Relaxed structures: TaWN2

The amount of Mo in TaWN2 was varied, by putting it in place of one W atom in cells of 36 and 16 atoms. In each cell the atoms and the lattice relaxed.

Mo substituting for W in TaWN2 (P3m1), 25% Mo, relaxed in LDA (VASP) (doubtful):
{"group": "P3m1", "cell": {"a": 6.064, "c": 6.083}, "sites": [["Mo", "1a", 0, 0, 0.3444], ["N", "1a", 0, 0, 0.0253], ["N", "1c", "2/3", "1/3", 0.5363], ["N", "3d", 0.0092, 0.5046, 0.0281], ["N", "3d", 0.1686, 0.3373, 0.523], ["Ta", "1c", "2/3", "1/3", 0.8625], ["Ta", "3d", 0.165, 0.33, 0.8458], ["W", "3d", 0.5025, 0.0051, 0.3469]]}
